Relaxed structures: BaSr2MoN4

In BaSr2MoN4, one N atom in 16 (site 1 of 3) was replaced by O or P. All runs used one cell of 32 atoms, in which the atoms and the lattice relaxed.

BaSr2MoN4 (Pmn21), relaxed in r2SCAN (our DFT code):
{"group": "Pmn2_1", "cell": {"a": 8.163, "b": 6.76, "c": 5.871}, "sites": [["Ba", "2a", 0, 0.1467, 0.002], ["Mo", "2a", 0, 0.8123, 0.4687], ["N", "2a", 0, 0.0863, 0.5259], ["N", "2a", 0, 0.7945, 0.154], ["N", "4b", 0.1938, 0.6886, 0.5688], ["Sr", "4b", 0.2439, 0.3244, 0.4951]]}

BaSr2MoN4 (Pmn21), relaxed in PBEsol (our DFT code):
{"group": "Pmn2_1", "cell": {"a": 8.096, "b": 6.732, "c": 5.786}, "sites": [["Ba", "2a", 0, 0.1478, 0.0028], ["Mo", "2a", 0, 0.8125, 0.4694], ["N", "2a", 0, 0.0872, 0.5274], ["N", "2a", 0, 0.7973, 0.1505], ["N", "4b", 0.1957, 0.6875, 0.5676], ["Sr", "4b", 0.2439, 0.3243, 0.4965]]}

BaSr2MoN4 (Pmn21), relaxed in vdW-DF2 (VASP):
{"group": "Pmn2_1", "cell": {"a": 8.222, "b": 6.885, "c": 6.102}, "sites": [["Ba", "2a", 0, 0.1416, 0.9968], ["Mo", "2a", 0, 0.8127, 0.4695], ["N", "2a", 0, 0.0875, 0.5267], ["N", "2a", 0, 0.7899, 0.1602], ["N", "4b", 0.1946, 0.6896, 0.5736], ["Sr", "4b", 0.244, 0.3278, 0.489]]}

BaSr2MoN4 (Pmn21), relaxed in HSE06 (our DFT code):
{"group": "Pmn2_1", "cell": {"a": 8.092, "b": 6.758, "c": 5.884}, "sites": [["Ba", "2a", 0, 0.1427, 0.0019], ["Mo", "2a", 0, 0.8122, 0.4684], ["N", "2a", 0, 0.0846, 0.5254], ["N", "2a", 0, 0.7931, 0.1564], ["N", "4b", 0.1935, 0.6894, 0.5695], ["Sr", "4b", 0.2438, 0.3257, 0.4937]]}

O substituting for N (site 1 of 3) in BaSr2MoN4 (Pmn21), 1 in 16, spin-polarized, relaxed in r2SCAN (our DFT code):
32
Lattice="0 6.7599 5.8272 0 -6.8279 5.9048 8.1247 -0.034 5.866" pbc="T T T"
N 0 -0.592 2.816
Mo 0 1.274 3.084
N 0 1.474 4.92
N 0 -5.613 4.974
N 2.419 -2.143 5.574
N 4.018 0.552 5.719
Ba 0 5.672 5.81
Sr 2.045 -4.663 5.873
Ba 0 -0.885 5.938
Sr 2.088 2.228 5.889
Mo 4.038 -1.304 6.058
N 4.117 -1.424 7.907
N 4.008 5.37 7.868
N 6.545 2.056 8.331
N 1.58 -4.738 8.37
N 1.561 2.098 8.423
O 0 -0.812 8.746
Sr 6.131 4.517 8.728
Ba 4.021 -5.843 8.816
Sr 1.994 -2.277 8.767
Ba 4.103 0.951 8.777
Sr 6.164 -2.228 8.929
Mo 0 1.243 8.914
Sr 1.961 4.566 8.89
N 2.555 -2.182 11.243
N 5.569 4.612 11.204
N 5.705 -2.177 11.44
N 4.107 0.518 11.585
Sr 6.08 -4.697 11.739
Sr 6.037 2.194 11.755
Mo 4.086 -1.338 11.924
N 6.563 2.064 14.289

O substituting for N (site 1 of 3) in BaSr2MoN4 (Pmn21), 1 in 16, spin-polarized, relaxed in PBEsol (our DFT code):
32
Lattice="0 6.7414 5.7862 0 -6.7908 5.842 8.0295 -0.0247 5.8141" pbc="T T T"
N 0 -0.595 2.782
Mo 0 1.271 3.053
N 0 -5.549 4.929
N 0 1.441 4.887
N 2.397 -2.125 5.487
N 3.979 0.577 5.68
Sr 2.036 -4.608 5.825
Ba 0 -0.899 5.834
Sr 2.053 2.233 5.837
Ba 0 5.69 5.814
Mo 4 -1.28 6
N 4.057 -1.406 7.847
N 3.973 5.36 7.819
N 1.58 -4.694 8.294
N 1.552 2.072 8.348
N 6.449 2.072 8.266
O 0 -0.762 8.614
Ba 3.973 -5.824 8.733
Sr 1.968 -2.257 8.708
Ba 4.057 0.942 8.705
Sr 6.062 4.509 8.68
Sr 6.093 -2.234 8.822
Sr 1.937 4.533 8.794
Mo 0 1.221 8.861
N 5.549 4.625 11.134
N 2.481 -2.141 11.162
N 5.632 -2.149 11.301
N 4.051 0.553 11.494
Sr 5.993 -4.633 11.639
Sr 5.976 2.208 11.651
Mo 4.029 -1.304 11.814
N 6.478 2.047 14.162

O substituting for N (site 1 of 3) in BaSr2MoN4 (Pmn21), 1 in 16, spin-polarized, relaxed in vdW-DF2 (VASP):
32
Lattice="0 6.8907 6.056 0 -6.9483 6.1231 8.2033 -0.0288 6.0895" pbc="T T T"
N 0 -0.612 2.901
Mo 0 1.289 3.211
N 0 -5.635 5.126
N 0 1.486 5.089
N 2.449 -2.172 5.729
N 4.063 0.582 5.932
Sr 2.104 2.291 6.133
Ba 0 5.834 6.068
Sr 2.073 -4.712 6.153
Ba 0 -0.91 6.177
Mo 4.079 -1.315 6.282
N 4.058 5.449 8.138
N 4.145 -1.471 8.171
N 1.602 -4.821 8.688
N 1.579 2.13 8.697
N 6.601 2.098 8.654
O 0 -0.819 9.049
Ba 4.131 0.944 9.145
Sr 6.186 4.59 9.125
Ba 4.072 -5.976 9.178
Sr 2.017 -2.329 9.159
Sr 1.985 4.631 9.24
Sr 6.219 -2.288 9.273
Mo 0 1.285 9.26
N 5.639 4.724 11.632
N 2.564 -2.195 11.665
N 5.754 -2.201 11.818
N 4.14 0.553 12.022
Sr 6.13 -4.74 12.243
Sr 6.1 2.262 12.222
Mo 4.124 -1.344 12.372
N 6.624 2.101 14.786

O substituting for N (site 1 of 3) in BaSr2MoN4 (Pmn21), 1 in 16, spin-polarized, relaxed in HSE06 (our DFT code):
32
Lattice="0 6.753 5.8346 0 -6.8206 5.9121 8.0695 -0.0338 5.8733" pbc="T T T"
N 0 -0.584 2.816
Mo 0 1.267 3.1
N 0 1.454 4.925
N 0 -5.583 4.975
N 2.405 -2.134 5.568
N 3.997 0.54 5.727
Ba 0 5.699 5.809
Sr 2.025 -4.649 5.899
Sr 2.077 2.227 5.89
Ba 0 -0.878 5.954
Mo 4.01 -1.303 6.067
N 4.082 -1.427 7.904
N 3.988 5.36 7.865
N 1.566 -4.737 8.397
N 6.503 2.049 8.359
N 1.552 2.093 8.411
Ba 3.999 -5.856 8.825
Sr 1.981 -2.278 8.796
O 0 -0.806 8.764
Ba 4.07 0.931 8.786
Sr 6.089 4.509 8.757
Sr 6.119 -2.232 8.936
Mo 0 1.256 8.917
Sr 1.95 4.555 8.897
N 5.53 4.611 11.225
N 2.54 -2.176 11.264
N 5.664 -2.168 11.441
N 4.073 0.507 11.601
Sr 6.044 -4.683 11.772
Sr 5.992 2.193 11.763
Mo 4.06 -1.336 11.94
N 6.517 2.059 14.284

P substituting for N (site 1 of 3) in BaSr2MoN4 (Pmn21), 1 in 16, relaxed in r2SCAN (our DFT code):
32
Lattice="0 6.7749 6.1239 0 -6.9308 6.303 7.7155 -0.078 6.2135" pbc="T T T"
N 0 -0.724 3.124
Mo 0 1.114 3.407
N 3.036 -2.212 5.012
N 0 -4.666 5.251
N 0 1.178 5.27
Ba 0 -1.289 5.872
N 4.055 0.549 6.157
N 1.999 4.729 6.169
Mo 4.019 -1.35 6.329
Sr 1.969 2.088 6.316
Ba 0 6.432 6.275
Sr 2.154 -4.276 6.56
N 3.376 -1.862 7.986
N 1.54 2.141 8.751
Sr 1.981 4.532 8.89
Sr 5.734 -2.321 8.979
N 6.133 1.824 8.97
N 1.583 -5.029 9.06
P 0 -0.755 9.355
Ba 3.612 0.54 9.379
Ba 4.104 -6.312 9.469
Mo 0 1.597 9.583
Sr 5.586 4.122 9.83
Sr 2.129 -2.731 9.919
N 4.68 -2.29 11.225
N 3.661 0.471 12.371
N 5.717 4.651 12.382
Mo 3.697 -1.428 12.543
Sr 5.747 2.01 12.529
Sr 5.561 -4.354 12.773
N 4.34 -1.94 14.2
N 6.175 2.063 14.965

P substituting for N (site 1 of 3) in BaSr2MoN4 (Pmn21), 1 in 16, relaxed in PBEsol (our DFT code):
32
Lattice="0 6.8244 6.0821 0 -6.9127 6.184 7.6441 -0.0442 6.133" pbc="T T T"
N 0 -0.664 3.01
Mo 0 1.168 3.324
N 2.771 -2.141 5.074
N 0 -4.847 5.175
N 0 1.217 5.185
Ba 0 -1.237 5.77
N 4.022 0.58 6.046
N 2.042 4.719 6.066
Sr 1.951 2.105 6.249
Ba 0 6.375 6.186
Mo 3.935 -1.305 6.265
Sr 2.09 -4.319 6.402
N 3.432 -1.684 7.996
N 1.547 2.195 8.663
N 6.063 1.929 8.831
Sr 1.941 4.584 8.826
N 1.581 -4.939 8.882
Sr 5.703 -2.285 8.877
P 0 -0.735 9.145
Ba 4.014 -6.245 9.329
Ba 3.63 0.624 9.278
Mo 0 1.593 9.446
Sr 2.096 -2.669 9.746
Sr 5.548 4.199 9.696
N 4.873 -2.185 11.207
N 3.622 0.536 12.179
N 5.603 4.675 12.199
Mo 3.709 -1.349 12.398
Sr 5.693 2.061 12.382
Sr 5.554 -4.363 12.535
N 4.212 -1.728 14.129
N 6.097 2.151 14.796

P substituting for N (site 1 of 3) in BaSr2MoN4 (Pmn21), 1 in 16, relaxed in vdW-DF2 (VASP):
32
Lattice="0 7.0926 6.2307 0 -7.0895 6.2289 8.067 0.0016 6.2298" pbc="T T T"
N 0 -0.602 2.974
Mo 0 1.279 3.319
N 0 -5.245 5.23
N 0 1.398 5.215
N 2.654 -2.187 5.461
Ba 0 -1.169 5.935
N 4.127 0.59 6.077
Ba 0 6.367 6.27
Sr 2.152 -4.607 6.366
Mo 4.07 -1.327 6.403
Sr 2.033 2.243 6.364
N 3.828 -1.533 8.264
N 4.239 5.558 8.265
N 1.618 -4.986 8.905
N 6.449 2.105 8.906
N 1.59 2.381 8.881
P 0 -0.679 9.149
Sr 6.044 -2.253 9.173
Sr 2.023 4.838 9.174
Ba 4.167 -6.242 9.403
Ba 3.9 0.849 9.404
Mo 0 1.68 9.594
Sr 2.144 -2.615 9.706
Sr 5.923 4.476 9.707
N 5.413 -2.186 11.691
N 2.326 -2.221 12.28
N 3.94 0.592 12.307
N 5.741 4.87 12.28
Sr 5.915 -4.605 12.596
Mo 3.997 -1.326 12.633
Sr 6.034 2.245 12.594
N 6.477 2.383 15.111
